Relaxed structures: BaCu3O4

In BaCu3O4, one Cu atom in 12 (site 2 of 2) was replaced by Sb or Bi. All runs used one cell of 32 atoms, in which the atoms and the lattice relaxed.

Sb substituting for Cu (site 2 of 2) in BaCu3O4 (Cmmm), 1 in 12, spin-polarized, relaxed in r2SCAN:
32
Lattice="-5.5231 -0.0487 -3.9785 5.5231 -0.0487 -3.9785 0 -11.0276 3.8407" pbc="T T T"
O 1.442 -1.513 -5.988
Cu -0.039 -2.818 -5.891
O -1.409 -1.48 -5.884
Ba -0.059 -11.065 -4.071
Ba 2.762 -5.527 -4.063
Sb -2.762 -2.804 -2.831
Cu 2.762 -8.325 -2.203
O 1.35 -6.998 -2.161
O 4.174 -6.998 -2.161
Cu 2.762 -11.057 -2.1
O 1.399 -9.672 -2.133
Cu -0.01 -8.348 -2.102
O -4.169 -6.978 -2.08
O -1.354 -6.978 -2.08
Cu -0.005 -5.569 -2.095
Cu -2.762 -11.096 -2.019
O -1.416 -9.673 -2.037
Cu -2.762 -8.306 -2.008
O 1.347 -4.164 -2.007
O 4.176 -4.164 -2.007
O -4.157 -4.096 -1.984
O -1.366 -4.096 -1.984
O -1.442 -1.465 -2.01
Cu 0.039 -2.769 -1.912
Cu 2.762 -2.827 -1.947
O 1.409 -1.431 -1.906
Ba 2.762 -5.811 -0.191
Ba 0.059 -11.016 -0.092
O -1.399 -9.624 1.846
O 1.416 -9.624 1.942
Cu 0.01 -8.299 1.876
Cu 0.005 -5.521 1.884

Sb substituting for Cu (site 2 of 2) in BaCu3O4 (Cmmm), 1 in 12, spin-polarized, relaxed in PBEsol (doubtful):
32
Lattice="-5.4923 -0.051 -3.9507 5.4923 -0.051 -3.9507 0 -10.9605 3.8068" pbc="T T T"
O 1.423 -1.507 -5.959
Cu -0.03 -2.805 -5.844
O -1.398 -1.475 -5.807
Ba -0.077 -11.004 -4.042
Ba 2.746 -5.484 -4.044
Sb -2.746 -2.786 -2.867
Cu 2.746 -8.271 -2.227
O 1.323 -6.945 -2.164
O 4.169 -6.945 -2.164
Cu 2.746 -10.991 -2.113
O 1.372 -9.618 -2.142
Cu -0.009 -8.305 -2.09
O -4.134 -6.95 -2.061
O -1.359 -6.95 -2.061
Cu -0.007 -5.529 -2.097
Cu -2.746 -11.032 -1.971
O -1.402 -9.61 -2.01
Cu -2.746 -8.257 -1.982
O -4.142 -4.092 -1.99
O -1.35 -4.092 -1.99
O 1.363 -4.138 -1.985
O 4.129 -4.138 -1.985
O -1.423 -1.456 -2.008
Cu 0.03 -2.754 -1.893
Cu 2.746 -2.809 -1.905
O 1.398 -1.424 -1.856
Ba 2.746 -5.802 -0.201
Ba 0.077 -10.953 -0.091
O -1.372 -9.567 1.808
O 1.402 -9.56 1.94
Cu 0.009 -8.254 1.861
Cu 0.007 -5.478 1.854

Bi substituting for Cu (site 2 of 2) in BaCu3O4 (Cmmm), 1 in 12, spin-polarized, relaxed in r2SCAN:
32
Lattice="-5.5393 -0.0742 -3.9562 5.5393 -0.0742 -3.9562 0 -11.033 3.744" pbc="T T T"
O 1.384 -1.505 -5.918
Cu -0.052 -2.864 -5.833
O -1.441 -1.539 -5.728
Ba -0.115 -11.101 -4.069
Bi -2.783 -2.766 -2.978
Cu 2.756 -8.345 -2.26
O 1.396 -9.688 -2.172
O 1.333 -7.018 -2.207
O 4.179 -7.018 -2.207
Cu 2.756 -11.086 -2.139
Cu -0.023 -8.379 -2.126
O -4.193 -7.019 -2.099
O -1.373 -7.019 -2.099
Cu -0.005 -5.601 -2.137
O -4.245 -4.16 -2.053
O -1.321 -4.16 -2.053
Cu -2.783 -11.136 -1.972
O -1.431 -9.712 -2.028
Cu -2.783 -8.348 -2.003
O 1.355 -4.179 -2.017
O 4.158 -4.179 -2.017
Cu 2.756 -2.851 -1.995
O -1.411 -1.431 -1.962
Cu 0.026 -2.79 -1.876
O 1.414 -1.465 -1.772
Ba 2.756 -5.871 -0.228
Ba -2.783 -5.468 -0.158
Ba 0.089 -11.027 -0.113
O -1.422 -9.614 1.784
Cu -0.004 -8.305 1.83
Cu -0.022 -5.527 1.819
O 1.404 -9.637 1.928

Bi substituting for Cu (site 2 of 2) in BaCu3O4 (Cmmm), 1 in 12, spin-polarized, relaxed in PBEsol (doubtful):
32
Lattice="-5.5093 -0.0815 -3.928 5.5093 -0.0815 -3.928 0 -10.959 3.6956" pbc="T T T"
O 1.364 -1.501 -5.869
Cu -0.039 -2.856 -5.784
O -1.43 -1.548 -5.653
Cu -2.768 -0.117 -5.626
Ba -0.13 -11.044 -4.047
Bi -2.768 -2.733 -3.008
Cu 2.741 -8.291 -2.292
Cu 2.741 -11.02 -2.156
O 1.372 -9.634 -2.188
O 1.306 -6.972 -2.219
O 4.177 -6.972 -2.219
Cu -0.007 -5.565 -2.157
Cu -0.024 -8.339 -2.123
O -4.154 -6.994 -2.093
O -1.381 -6.994 -2.093
O -4.224 -4.15 -2.065
O -1.312 -4.15 -2.065
O -1.416 -9.655 -2.014
Cu -2.768 -8.305 -1.991
O 1.365 -4.151 -2.017
O 4.118 -4.151 -2.017
Cu 2.741 -2.839 -1.979
Cu 0.012 -2.775 -1.856
O -1.391 -1.419 -1.941
O 1.404 -1.467 -1.725
Ba 2.741 -5.852 -0.253
Ba -2.768 -5.427 -0.185
Ba 0.104 -10.963 -0.119
O -1.398 -9.552 1.74
Cu -0.002 -8.258 1.805
Cu -0.019 -5.483 1.771
O 1.39 -9.573 1.914
